Computed properties of ZrTiW4Mo6 (C2/m)

ZrTiW4Mo6 was modelled from TiV2Mo3 (Cmmm) by replacing 50% of the Ti by Zr in an ordered pattern, then replacing V by W.

Structure relaxed by r2SCAN in a DFT program. Relaxed separately: the hybrid HSE06, PBEsol and the machine-learned potential PET-OMat-S.

Computing times, on virtual CPUs of a shared AMD EPYC server
Method | k-points | One run
r2SCAN | 6×6×5 | 1.7 min on 1 CPU
PBEsol | 6×6×5 | 69 s on 1 CPU
r2SCAN+SOC | 6×6×5 | 91 s on 4 CPUs
HSE06 | 6×6×5 | 96 s on 8 CPUs
PET-OMat-S | n/a | 1.4 s on 1 CPU
One run is the wall time to compute the 12-atom cell from scratch, at fixed geometry with those k-points, plus any analysis of its bands, orbitals and charges, which differs between methods.

HSE06 tends to make a metal's bands too wide and its moments too large, so a GGA is often nearer to measurement. The density of states is a broadened average over interpolated bands, and can be 20% or more from the value at the Fermi level itself.

Property | Method and value
Formation energy (eV/atom) | r2SCAN gives −0.042, HSE06 gives −0.025, PBEsol gives −0.059, PET-OMat-S gives −0.055
Volume per atom (Å³) | r2SCAN gives 16.12, HSE06 gives 15.95, PBEsol gives 15.80, PET-OMat-S gives 16.29
Bulk modulus (GPa) | PBEsol gives 255, PET-OMat-S gives 231
Density of states within 0.4 eV of E_F (states/eV per atom) | r2SCAN gives 0.61, HSE06 gives 0.50, PBEsol gives 0.62
Shear modulus (GPa) | PBEsol gives 109, PET-OMat-S gives 89
Debye temperature from elasticity (K) | PBEsol gives 389, PET-OMat-S gives 353
Highest phonon at Γ (cm⁻¹) | r2SCAN gives 290, HSE06 gives 296, PBEsol gives 290, PET-OMat-S gives 278

It has no band gap in r2SCAN. It has none in HSE06 either.

At 0 K, r2SCAN finds no imaginary vibration at the zone centre.

Monoclinic, C2/m (No. 12), with a = 9.033 Å, b = 6.346 Å, c = 7.119 Å, β = 108.5°
Zr 2a (0, 0, 0)
Ti 2b (0, 1/2, 0)
W 4i (0.168, 0, 0.666), 4i (0.335, 0, 0.334)
Mo 4e (1/4, 1/4, 0), 8j (0.085, 0.252, 0.341)